Relaxed structures: Ca4Sn3GeN8

One point defect at a time was put into Ca4Sn3GeN8: N vacancy (next to 3 Ca and 3 Sn); N vacancy (next to 3 Ca, 1 Ge and 2 Sn); Ca vacancy (site 1 of 2). The perfect cell has 32 atoms. Its lattice was held, and the atoms relaxed.

A neutral N vacancy (next to 3 Ca and 3 Sn) in Ca4Sn3GeN8 (R-3m), 32-atom cell, spin-polarized, relaxed in r2SCAN:
{"group": "R3m", "cell": {"a": 6.528, "c": 32.852}, "sites": [["Ca", "3a", 0, 0, 0.5011], ["Ca", "3a", 0, 0, 0.9996], ["Ca", "9b", 0.1673, 0.3346, 0.333], ["Ca", "9b", 0.169, 0.338, 0.8328], ["Ge", "3a", 0, 0, 0.2503], ["Ge", "3a", 0, 0, 0.7501], ["N", "3a", 0, 0, 0.1201], ["N", "3a", 0, 0, 0.3808], ["N", "3a", 0, 0, 0.6181], ["N", "9b", 0.0104, 0.5052, 0.3817], ["N", "9b", 0.0145, 0.5073, 0.8809], ["N", "9b", 0.172, 0.344, 0.4526], ["N", "9b", 0.173, 0.3459, 0.953], ["Sn", "9b", 0.1671, 0.3341, 0.0834], ["Sn", "9b", 0.1679, 0.3358, 0.5825]]}

A neutral N vacancy (next to 3 Ca and 3 Sn) in Ca4Sn3GeN8 (R-3m), 32-atom cell, spin-polarized, relaxed in PBEsol:
{"group": "R3m", "cell": {"a": 6.522, "c": 32.67}, "sites": [["Ca", "3a", 0, 0, 0.501], ["Ca", "3a", 0, 0, 0.9997], ["Ca", "9b", 0.1673, 0.3346, 0.3331], ["Ca", "9b", 0.1692, 0.3383, 0.8327], ["Ge", "3a", 0, 0, 0.2502], ["Ge", "3a", 0, 0, 0.7501], ["N", "3a", 0, 0, 0.1205], ["N", "3a", 0, 0, 0.3804], ["N", "3a", 0, 0, 0.6184], ["N", "9b", 0.0105, 0.5052, 0.3813], ["N", "9b", 0.0146, 0.5073, 0.8805], ["N", "9b", 0.1721, 0.3443, 0.453], ["N", "9b", 0.1732, 0.3463, 0.9533], ["Sn", "9b", 0.1671, 0.3341, 0.0834], ["Sn", "9b", 0.1679, 0.3357, 0.5826]]}

A neutral N vacancy (next to 3 Ca, 1 Ge and 2 Sn) in Ca4Sn3GeN8 (R-3m), 32-atom cell, relaxed in r2SCAN:
31
Lattice="-6.5281 0 0 3.2641 -5.6535 0 0 3.769 10.9508" pbc="T T T"
Ca -4.895 -2.814 0.01
Ca -6.467 -0.035 0.035
Ca -3.275 -0.007 0.01
N 0.01 -3.775 1.526
N -3.263 -3.729 1.557
N -4.83 -0.98 1.554
N -1.667 -0.963 1.557
Sn 0.006 -1.891 2.737
Sn -4.888 0.94 2.737
Sn -1.619 0.935 2.727
Ge -3.261 -1.886 2.752
N -1.677 -2.801 3.878
N 1.703 -2.796 3.88
N -3.255 -0.077 3.88
N 0.01 -0.006 3.919
Ca -1.617 -0.954 5.484
Ca 1.628 -0.94 5.503
Ca -6.511 1.877 5.484
Ca -3.229 1.864 5.477
N -3.252 -1.892 6.985
N -0.005 -1.9 6.992
N -4.885 0.954 6.992
N -1.576 0.91 7.11
Sn -1.629 -2.829 8.181
Sn 1.62 -2.777 8.243
Sn -3.314 -0.014 8.243
Ge -0.135 0.078 8.253
N -1.619 -0.915 9.396
N -3.299 1.904 9.433
N -0.017 1.859 9.396
Ca -1.653 0.955 10.946

A neutral N vacancy (next to 3 Ca, 1 Ge and 2 Sn) in Ca4Sn3GeN8 (R-3m), 32-atom cell, relaxed in PBEsol:
31
Lattice="-6.5223 0 0 3.2611 -5.6484 0 0 3.7656 10.8899" pbc="T T T"
Ca -4.89 -2.811 0.01
Ca -6.461 -0.035 0.041
Ca -3.272 -0.008 0.01
N 0.01 -3.772 1.505
N -3.26 -3.72 1.539
N -4.823 -0.981 1.534
N -1.67 -0.965 1.539
Ge -3.255 -1.886 2.732
Sn 0.005 -1.89 2.722
Sn -4.883 0.94 2.722
Sn -1.619 0.935 2.713
N -1.679 -2.796 3.867
N 1.701 -2.792 3.87
N -3.253 -0.077 3.87
N 0.01 -0.006 3.908
Ca -1.619 -0.951 5.453
Ca 1.628 -0.94 5.468
Ca -6.508 1.877 5.453
Ca -3.231 1.865 5.453
N -3.248 -1.89 6.933
N -0.006 -1.882 6.948
N -4.895 0.946 6.948
N -1.579 0.911 7.056
Sn -1.63 -2.825 8.142
Sn 1.621 -2.775 8.202
Sn -3.309 -0.017 8.202
Ge -0.121 0.07 8.19
N -1.611 -0.914 9.355
N -3.293 1.901 9.392
N -0.014 1.852 9.355
Ca -1.648 0.951 10.882

A neutral Ca vacancy (site 1 of 2) in Ca4Sn3GeN8 (R-3m), 32-atom cell, spin-polarized, relaxed in r2SCAN:
{"group": "R-3m", "cell": {"a": 6.528, "c": 32.852}, "sites": [["Ca", "3b", 0, 0, 0.5], ["Ca", "9d", 0, 0.5, 0.5], ["Ca", "9e", 0, 0.5, 0], ["Ge", "6c", 0, 0, 0.2501], ["N", "6c", 0, 0, 0.1195], ["N", "6c", 0, 0, 0.3802], ["N", "18h", 0.0047, 0.5024, 0.8801], ["N", "18h", 0.0263, 0.5132, 0.3844], ["Sn", "18h", 0.0028, 0.5014, 0.7492]]}

A neutral Ca vacancy (site 1 of 2) in Ca4Sn3GeN8 (R-3m), 32-atom cell, spin-polarized, relaxed in PBEsol (doubtful):
{"group": "R-3m", "cell": {"a": 6.522, "c": 32.67}, "sites": [["Ca", "3b", 0, 0, 0.5], ["Ca", "9d", 0, 0.5, 0.5], ["Ca", "9e", 0, 0.5, 0], ["Ge", "6c", 0, 0, 0.2498], ["N", "6c", 0, 0, 0.1199], ["N", "6c", 0, 0, 0.3798], ["N", "18h", 0.0054, 0.5027, 0.8798], ["N", "18h", 0.0268, 0.5134, 0.3841], ["Sn", "18h", 0.0029, 0.5014, 0.7492]]}
